Relaxed structures: Si3N4

The crystal structure of Si3N4 was changed from P63/m to P63, Fd-3m or I-43d. The composition was held, and the atoms and the lattice relaxed within each structure's symmetry.

Si3N4 (P63/m), started as P63/m, relaxed in PBE (VASP):
{"group": "P6_3/m", "cell": {"a": 7.661, "c": 2.925}, "sites": [["N", "2d", "1/3", "2/3", 0.75], ["N", "6h", 0.0308, 0.33, 0.25], ["Si", "6h", 0.175, 0.4061, 0.75]]}

Si3N4 (Fd-3m), relaxed in PBE (VASP):
{"group": "Fd-3m", "origin": 2, "cell": {"a": 7.788}, "sites": [["N", "32e", 0.0074, 0.0074, 0.2426], ["Si", "8b", 0.125, 0.125, 0.625], ["Si", "16c", 0, 0, 0]]}

Si3N4 (I-43d), relaxed in PBE (VASP):
{"group": "I-43d", "cell": {"a": 6.488}, "sites": [["N", "16c", 0.0314, 0.4686, 0.5314], ["Si", "12a", 0, 0.25, 0.375]]}
